Relaxed structures: C10H9N3

Hydrostatic pressure was applied to C10H9N3. The atoms and the lattice relaxed at each pressure.

C10H9N3 (P-1), relaxed in HSE06+D3 (VASP):
{"group": "P-1", "cell": {"a": 7.866, "b": 7.921, "c": 8.284, "alpha": 62.32, "beta": 84.35, "gamma": 74.65}, "sites": [["C", "2i", 0.004, 0.1423, 0.7269], ["C", "2i", 0.0356, 0.1614, 0.2475], ["C", "2i", 0.0707, 0.935, 0.7918], ["C", "2i", 0.0868, 0.2629, 0.7597], ["C", "2i", 0.1577, 0.7591, 0.3679], ["C", "2i", 0.1935, 0.0633, 0.3408], ["C", "2i", 0.2579, 0.8593, 0.4023], ["C", "2i", 0.2634, 0.6152, 0.9795], ["C", "2i", 0.3617, 0.9136, 0.8973], ["C", "2i", 0.4211, 0.7589, 0.5], ["H", "2i", 0.0131, 0.6837, 0.7907], ["H", "2i", 0.1449, 0.5657, 0.0371], ["H", "2i", 0.2056, 0.6024, 0.4132], ["H", "2i", 0.2679, 0.1438, 0.3699], ["H", "2i", 0.3193, 0.5511, 0.8885], ["H", "2i", 0.3435, 0.9524, 0.0096], ["H", "2i", 0.3558, 0.5614, 0.0922], ["H", "2i", 0.3686, 0.0438, 0.7704], ["H", "2i", 0.4876, 0.8059, 0.9194], ["N", "2i", 0.1427, 0.3714, 0.7829], ["N", "2i", 0.2242, 0.8286, 0.8865], ["N", "2i", 0.4444, 0.3181, 0.4212]]}

C10H9N3 (P-1), relaxed in rVV10 (our DFT code):
{"group": "P-1", "cell": {"a": 7.818, "b": 7.892, "c": 8.164, "alpha": 61.95, "beta": 82.75, "gamma": 74.4}, "sites": [["C", "2i", 0.0041, 0.1446, 0.7267], ["C", "2i", 0.0358, 0.1636, 0.2471], ["C", "2i", 0.0711, 0.9343, 0.792], ["C", "2i", 0.0876, 0.2657, 0.7593], ["C", "2i", 0.1587, 0.756, 0.3687], ["C", "2i", 0.1947, 0.0646, 0.3408], ["C", "2i", 0.2596, 0.8579, 0.4029], ["C", "2i", 0.2658, 0.6096, 0.9819], ["C", "2i", 0.365, 0.9142, 0.8977], ["C", "2i", 0.4229, 0.7571, 0.5008], ["H", "2i", 0.0135, 0.6801, 0.7911], ["H", "2i", 0.1448, 0.5586, 0.041], ["H", "2i", 0.2072, 0.5977, 0.4144], ["H", "2i", 0.2696, 0.1458, 0.37], ["H", "2i", 0.3251, 0.5471, 0.8868], ["H", "2i", 0.3433, 0.9516, 0.0139], ["H", "2i", 0.3573, 0.5557, 0.0964], ["H", "2i", 0.3725, 0.0471, 0.7681], ["H", "2i", 0.4926, 0.8059, 0.9185], ["N", "2i", 0.1441, 0.3756, 0.7824], ["N", "2i", 0.2258, 0.8268, 0.8872], ["N", "2i", 0.4415, 0.32, 0.42]]}

C10H9N3 (P-1), relaxed in r2SCAN+D3(BJ) (our DFT code):
{"group": "P-1", "cell": {"a": 7.812, "b": 7.898, "c": 8.156, "alpha": 62.17, "beta": 82.83, "gamma": 74.31}, "sites": [["C", "2i", 0.005, 0.1431, 0.7275], ["C", "2i", 0.0349, 0.1623, 0.2472], ["C", "2i", 0.0714, 0.9345, 0.7923], ["C", "2i", 0.0879, 0.263, 0.7611], ["C", "2i", 0.1566, 0.7576, 0.3681], ["C", "2i", 0.1925, 0.0636, 0.3411], ["C", "2i", 0.2567, 0.8584, 0.4028], ["C", "2i", 0.2648, 0.6131, 0.9799], ["C", "2i", 0.3633, 0.9142, 0.8969], ["C", "2i", 0.4193, 0.7583, 0.5005], ["H", "2i", 0.014, 0.6825, 0.791], ["H", "2i", 0.1448, 0.5625, 0.0387], ["H", "2i", 0.2043, 0.6006, 0.4135], ["H", "2i", 0.2672, 0.1436, 0.3707], ["H", "2i", 0.3236, 0.5514, 0.885], ["H", "2i", 0.3422, 0.9524, 0.0118], ["H", "2i", 0.3563, 0.5598, 0.0931], ["H", "2i", 0.3709, 0.0452, 0.7681], ["H", "2i", 0.4899, 0.8062, 0.9178], ["N", "2i", 0.1441, 0.3713, 0.7849], ["N", "2i", 0.2248, 0.828, 0.887], ["N", "2i", 0.4462, 0.318, 0.4208]]}

C10H9N3 (P-1), at 0.5 GPa, relaxed in HSE06+D3 (VASP):
{"group": "P-1", "cell": {"a": 7.676, "b": 7.864, "c": 8.186, "alpha": 62.32, "beta": 83.55, "gamma": 74.87}, "sites": [["C", "2i", 0.0103, 0.1425, 0.7282], ["C", "2i", 0.0355, 0.1617, 0.2456], ["C", "2i", 0.0745, 0.9339, 0.7947], ["C", "2i", 0.0972, 0.263, 0.7601], ["C", "2i", 0.1532, 0.7572, 0.3681], ["C", "2i", 0.1948, 0.062, 0.3405], ["C", "2i", 0.2571, 0.8568, 0.4028], ["C", "2i", 0.2639, 0.6115, 0.9853], ["C", "2i", 0.3685, 0.9096, 0.9078], ["C", "2i", 0.4223, 0.7552, 0.5011], ["H", "2i", 0.0121, 0.6826, 0.7932], ["H", "2i", 0.1405, 0.564, 0.0439], ["H", "2i", 0.1996, 0.5997, 0.4139], ["H", "2i", 0.272, 0.1419, 0.3701], ["H", "2i", 0.32, 0.5467, 0.8927], ["H", "2i", 0.3421, 0.9531, 0.0188], ["H", "2i", 0.3572, 0.5561, 0.0991], ["H", "2i", 0.3834, 0.0373, 0.7791], ["H", "2i", 0.4958, 0.7989, 0.9376], ["N", "2i", 0.1564, 0.3722, 0.782], ["N", "2i", 0.2285, 0.8255, 0.8918], ["N", "2i", 0.441, 0.3218, 0.42]]}

C10H9N3 (P-1), at 0.5 GPa, relaxed in rVV10 (our DFT code):
{"group": "P-1", "cell": {"a": 7.572, "b": 7.844, "c": 8.155, "alpha": 61.82, "beta": 81.73, "gamma": 74.83}, "sites": [["C", "2i", 0.0126, 0.1451, 0.7284], ["C", "2i", 0.035, 0.1627, 0.2458], ["C", "2i", 0.076, 0.9337, 0.7953], ["C", "2i", 0.1011, 0.2656, 0.7605], ["C", "2i", 0.1519, 0.7535, 0.3686], ["C", "2i", 0.1951, 0.0618, 0.3414], ["C", "2i", 0.2571, 0.8542, 0.4039], ["C", "2i", 0.2653, 0.6064, 0.9884], ["C", "2i", 0.3732, 0.9097, 0.9107], ["C", "2i", 0.4223, 0.7522, 0.5028], ["H", "2i", 0.0128, 0.6804, 0.7925], ["H", "2i", 0.1374, 0.558, 0.0456], ["H", "2i", 0.1985, 0.5947, 0.4146], ["H", "2i", 0.2731, 0.142, 0.3717], ["H", "2i", 0.3276, 0.5432, 0.8934], ["H", "2i", 0.3408, 0.9536, 0.0232], ["H", "2i", 0.3555, 0.5508, 0.1047], ["H", "2i", 0.3924, 0.0389, 0.78], ["H", "2i", 0.4979, 0.2022, 0.0578], ["N", "2i", 0.1615, 0.3758, 0.7824], ["N", "2i", 0.2308, 0.824, 0.8937], ["N", "2i", 0.4399, 0.3242, 0.418]]}

C10H9N3 (P-1), at 0.5 GPa, relaxed in r2SCAN+D3(BJ) (our DFT code):
{"group": "P-1", "cell": {"a": 7.616, "b": 7.843, "c": 8.049, "alpha": 62.53, "beta": 82.01, "gamma": 74.47}, "sites": [["C", "2i", 0.0124, 0.1442, 0.7287], ["C", "2i", 0.0351, 0.1611, 0.2446], ["C", "2i", 0.0756, 0.9347, 0.7954], ["C", "2i", 0.1002, 0.264, 0.7608], ["C", "2i", 0.1511, 0.7549, 0.368], ["C", "2i", 0.194, 0.0609, 0.3402], ["C", "2i", 0.2556, 0.8549, 0.4029], ["C", "2i", 0.2657, 0.6118, 0.9857], ["C", "2i", 0.3713, 0.9116, 0.9063], ["C", "2i", 0.4198, 0.754, 0.5019], ["H", "2i", 0.0123, 0.683, 0.7943], ["H", "2i", 0.1404, 0.5638, 0.045], ["H", "2i", 0.1971, 0.5973, 0.4142], ["H", "2i", 0.2717, 0.1403, 0.3703], ["H", "2i", 0.3255, 0.5484, 0.8897], ["H", "2i", 0.3417, 0.9574, 0.0183], ["H", "2i", 0.3576, 0.5578, 0.1002], ["H", "2i", 0.3883, 0.0379, 0.7749], ["H", "2i", 0.499, 0.8, 0.9364], ["N", "2i", 0.1602, 0.3728, 0.7831], ["N", "2i", 0.2298, 0.8266, 0.8921], ["N", "2i", 0.4437, 0.3214, 0.4188]]}

C10H9N3 (P-1), at 1 GPa, relaxed in HSE06+D3 (VASP):
{"group": "P-1", "cell": {"a": 7.474, "b": 7.82, "c": 8.193, "alpha": 62.03, "beta": 82.37, "gamma": 75.04}, "sites": [["C", "2i", 0.0157, 0.1427, 0.729], ["C", "2i", 0.0351, 0.1619, 0.245], ["C", "2i", 0.0774, 0.9328, 0.7969], ["C", "2i", 0.1061, 0.2629, 0.7605], ["C", "2i", 0.1489, 0.7552, 0.3685], ["C", "2i", 0.1952, 0.0604, 0.3414], ["C", "2i", 0.2558, 0.8541, 0.4039], ["C", "2i", 0.2626, 0.6076, 0.9896], ["C", "2i", 0.373, 0.9055, 0.9176], ["C", "2i", 0.4222, 0.7514, 0.5034], ["H", "2i", 0.0117, 0.6817, 0.7937], ["H", "2i", 0.1332, 0.5617, 0.0455], ["H", "2i", 0.1942, 0.5969, 0.4145], ["H", "2i", 0.2743, 0.1399, 0.3718], ["H", "2i", 0.3231, 0.5427, 0.8969], ["H", "2i", 0.3371, 0.9543, 0.0252], ["H", "2i", 0.3537, 0.5504, 0.1053], ["H", "2i", 0.3982, 0.0304, 0.7885], ["H", "2i", 0.4988, 0.208, 0.044], ["N", "2i", 0.168, 0.3723, 0.7816], ["N", "2i", 0.2311, 0.8224, 0.8965], ["N", "2i", 0.4398, 0.3254, 0.4171]]}

C10H9N3 (P-1), at 1 GPa, relaxed in rVV10 (our DFT code):
{"group": "P-1", "cell": {"a": 7.442, "b": 7.802, "c": 8.119, "alpha": 61.69, "beta": 81.01, "gamma": 74.98}, "sites": [["C", "2i", 0.0174, 0.1453, 0.7289], ["C", "2i", 0.0343, 0.1632, 0.2447], ["C", "2i", 0.0789, 0.9328, 0.797], ["C", "2i", 0.1087, 0.2655, 0.7607], ["C", "2i", 0.1481, 0.752, 0.3689], ["C", "2i", 0.1952, 0.0611, 0.3412], ["C", "2i", 0.2557, 0.8524, 0.4043], ["C", "2i", 0.265, 0.6033, 0.9926], ["C", "2i", 0.3774, 0.9066, 0.9174], ["C", "2i", 0.4221, 0.7499, 0.5035], ["H", "2i", 0.0129, 0.6792, 0.7936], ["H", "2i", 0.1331, 0.5562, 0.0488], ["H", "2i", 0.1938, 0.5925, 0.4151], ["H", "2i", 0.275, 0.1411, 0.3718], ["H", "2i", 0.3294, 0.5393, 0.8975], ["H", "2i", 0.3392, 0.9538, 0.0284], ["H", "2i", 0.354, 0.5466, 0.1104], ["H", "2i", 0.403, 0.0342, 0.7857], ["H", "2i", 0.4933, 0.2074, 0.0458], ["N", "2i", 0.1716, 0.3759, 0.7818], ["N", "2i", 0.2336, 0.8215, 0.8971], ["N", "2i", 0.4385, 0.3257, 0.4177]]}

C10H9N3 (P-1), at 1 GPa, relaxed in r2SCAN+D3(BJ) (our DFT code):
{"group": "P-1", "cell": {"a": 7.39, "b": 7.792, "c": 8.099, "alpha": 62.26, "beta": 80.73, "gamma": 74.72}, "sites": [["C", "2i", 0.018, 0.1449, 0.7294], ["C", "2i", 0.0357, 0.1607, 0.2443], ["C", "2i", 0.0778, 0.934, 0.7977], ["C", "2i", 0.1097, 0.2644, 0.7611], ["C", "2i", 0.1462, 0.7521, 0.3689], ["C", "2i", 0.1953, 0.0585, 0.3414], ["C", "2i", 0.2542, 0.8513, 0.4045], ["C", "2i", 0.2631, 0.608, 0.9899], ["C", "2i", 0.375, 0.9076, 0.9175], ["C", "2i", 0.4195, 0.7492, 0.5046], ["H", "2i", 0.0107, 0.6827, 0.794], ["H", "2i", 0.131, 0.5614, 0.0436], ["H", "2i", 0.1903, 0.5936, 0.4155], ["H", "2i", 0.2753, 0.1374, 0.3724], ["H", "2i", 0.3305, 0.5448, 0.8947], ["H", "2i", 0.3346, 0.96, 0.0248], ["H", "2i", 0.3502, 0.5522, 0.1077], ["H", "2i", 0.4041, 0.0303, 0.786], ["H", "2i", 0.4969, 0.2071, 0.0425], ["N", "2i", 0.1729, 0.3738, 0.7819], ["N", "2i", 0.2312, 0.8236, 0.8976], ["N", "2i", 0.4427, 0.3256, 0.4157]]}

C10H9N3 (P-1), at 1.5 GPa, relaxed in HSE06+D3 (VASP):
{"group": "P-1", "cell": {"a": 7.352, "b": 7.778, "c": 8.165, "alpha": 61.87, "beta": 81.58, "gamma": 75.1}, "sites": [["C", "2i", 0.0193, 0.1431, 0.7294], ["C", "2i", 0.0349, 0.1623, 0.2443], ["C", "2i", 0.0793, 0.9321, 0.7982], ["C", "2i", 0.1119, 0.2633, 0.7606], ["C", "2i", 0.1461, 0.7535, 0.3689], ["C", "2i", 0.1956, 0.0597, 0.3416], ["C", "2i", 0.2549, 0.8524, 0.4045], ["C", "2i", 0.2621, 0.6049, 0.9925], ["C", "2i", 0.3759, 0.9035, 0.9229], ["C", "2i", 0.4221, 0.749, 0.5046], ["H", "2i", 0.0114, 0.6805, 0.7944], ["H", "2i", 0.1291, 0.5597, 0.0475], ["H", "2i", 0.1906, 0.5945, 0.4152], ["H", "2i", 0.2761, 0.139, 0.3724], ["H", "2i", 0.3251, 0.5398, 0.8995], ["H", "2i", 0.3346, 0.9553, 0.0288], ["H", "2i", 0.3519, 0.5467, 0.1095], ["H", "2i", 0.407, 0.0269, 0.793], ["H", "2i", 0.4957, 0.2117, 0.0342], ["N", "2i", 0.1757, 0.373, 0.781], ["N", "2i", 0.2329, 0.8205, 0.8993], ["N", "2i", 0.4388, 0.3273, 0.4158]]}

C10H9N3 (P-1), at 1.5 GPa, relaxed in rVV10 (our DFT code):
{"group": "P-1", "cell": {"a": 7.328, "b": 7.764, "c": 8.097, "alpha": 61.72, "beta": 80.29, "gamma": 74.96}, "sites": [["C", "2i", 0.021, 0.1459, 0.729], ["C", "2i", 0.0345, 0.1631, 0.2439], ["C", "2i", 0.0805, 0.9325, 0.7982], ["C", "2i", 0.1147, 0.266, 0.7604], ["C", "2i", 0.145, 0.75, 0.3697], ["C", "2i", 0.1958, 0.0597, 0.3416], ["C", "2i", 0.2547, 0.8501, 0.4054], ["C", "2i", 0.2642, 0.6014, 0.9954], ["C", "2i", 0.3798, 0.9048, 0.9226], ["C", "2i", 0.4219, 0.7473, 0.5052], ["H", "2i", 0.012, 0.6787, 0.7948], ["H", "2i", 0.1287, 0.5557, 0.0508], ["H", "2i", 0.1899, 0.5898, 0.4162], ["H", "2i", 0.277, 0.1396, 0.3724], ["H", "2i", 0.3308, 0.5367, 0.8999], ["H", "2i", 0.3354, 0.9569, 0.0307], ["H", "2i", 0.3521, 0.544, 0.1141], ["H", "2i", 0.4121, 0.0296, 0.79], ["H", "2i", 0.491, 0.2112, 0.0347], ["N", "2i", 0.1796, 0.3765, 0.7808], ["N", "2i", 0.2351, 0.8201, 0.8998], ["N", "2i", 0.4377, 0.3272, 0.4158]]}

C10H9N3 (P-1), at 1.5 GPa, relaxed in r2SCAN+D3(BJ) (our DFT code):
{"group": "P-1", "cell": {"a": 7.274, "b": 7.747, "c": 8.079, "alpha": 62.18, "beta": 80.0, "gamma": 74.76}, "sites": [["C", "2i", 0.0215, 0.1456, 0.7296], ["C", "2i", 0.0356, 0.161, 0.2437], ["C", "2i", 0.0795, 0.9335, 0.799], ["C", "2i", 0.1156, 0.2651, 0.7608], ["C", "2i", 0.1434, 0.7501, 0.3695], ["C", "2i", 0.1958, 0.0576, 0.3416], ["C", "2i", 0.2534, 0.8492, 0.4051], ["C", "2i", 0.2623, 0.6054, 0.9928], ["C", "2i", 0.3772, 0.9057, 0.9233], ["C", "2i", 0.4194, 0.7467, 0.5059], ["H", "2i", 0.0103, 0.6817, 0.7946], ["H", "2i", 0.1267, 0.5597, 0.0447], ["H", "2i", 0.1866, 0.5908, 0.4164], ["H", "2i", 0.2771, 0.1364, 0.3729], ["H", "2i", 0.3308, 0.9623, 0.0279], ["H", "2i", 0.333, 0.5418, 0.8975], ["H", "2i", 0.3474, 0.5487, 0.1123], ["H", "2i", 0.4131, 0.0261, 0.7911], ["H", "2i", 0.495, 0.2109, 0.0311], ["N", "2i", 0.1808, 0.3748, 0.7808], ["N", "2i", 0.2326, 0.8218, 0.9006], ["N", "2i", 0.4418, 0.3271, 0.4141]]}

C10H9N3 (P-1), at 2 GPa, relaxed in HSE06+D3 (VASP):
{"group": "P-1", "cell": {"a": 7.3, "b": 7.737, "c": 8.08, "alpha": 61.85, "beta": 81.1, "gamma": 75.04}, "sites": [["C", "2i", 0.0212, 0.1434, 0.7295], ["C", "2i", 0.0348, 0.1633, 0.2434], ["C", "2i", 0.0806, 0.9314, 0.7989], ["C", "2i", 0.1153, 0.2637, 0.7605], ["C", "2i", 0.1448, 0.7524, 0.369], ["C", "2i", 0.196, 0.0599, 0.3411], ["C", "2i", 0.2546, 0.8515, 0.4046], ["C", "2i", 0.263, 0.6026, 0.9945], ["C", "2i", 0.378, 0.9024, 0.925], ["C", "2i", 0.4225, 0.7481, 0.5049], ["H", "2i", 0.0112, 0.6788, 0.7957], ["H", "2i", 0.1287, 0.5577, 0.051], ["H", "2i", 0.1891, 0.5926, 0.4154], ["H", "2i", 0.2775, 0.1393, 0.3718], ["H", "2i", 0.3256, 0.5373, 0.8999], ["H", "2i", 0.3334, 0.9569, 0.0304], ["H", "2i", 0.3534, 0.5438, 0.1121], ["H", "2i", 0.412, 0.0249, 0.7933], ["H", "2i", 0.4937, 0.2138, 0.0289], ["N", "2i", 0.1801, 0.374, 0.7803], ["N", "2i", 0.2348, 0.8191, 0.9002], ["N", "2i", 0.4373, 0.3272, 0.4159]]}

C10H9N3 (P-1), at 2 GPa, relaxed in rVV10 (our DFT code):
{"group": "P-1", "cell": {"a": 7.231, "b": 7.737, "c": 8.083, "alpha": 61.71, "beta": 79.67, "gamma": 74.86}, "sites": [["C", "2i", 0.0238, 0.1461, 0.7289], ["C", "2i", 0.0347, 0.1632, 0.2435], ["C", "2i", 0.0818, 0.9319, 0.7992], ["C", "2i", 0.1199, 0.266, 0.7593], ["C", "2i", 0.1429, 0.7486, 0.3704], ["C", "2i", 0.1965, 0.0588, 0.3419], ["C", "2i", 0.2545, 0.8484, 0.4059], ["C", "2i", 0.263, 0.5991, 0.9973], ["C", "2i", 0.381, 0.9023, 0.9284], ["C", "2i", 0.4223, 0.7451, 0.5066], ["H", "2i", 0.0116, 0.678, 0.7952], ["H", "2i", 0.1245, 0.555, 0.0531], ["H", "2i", 0.1871, 0.5879, 0.4171], ["H", "2i", 0.2789, 0.1382, 0.3729], ["H", "2i", 0.3298, 0.5345, 0.9009], ["H", "2i", 0.3301, 0.9605, 0.0325], ["H", "2i", 0.3517, 0.54, 0.1159], ["H", "2i", 0.4213, 0.0231, 0.7952], ["H", "2i", 0.4911, 0.2161, 0.0214], ["N", "2i", 0.1865, 0.3765, 0.7791], ["N", "2i", 0.2361, 0.8182, 0.9025], ["N", "2i", 0.4367, 0.3286, 0.4136]]}
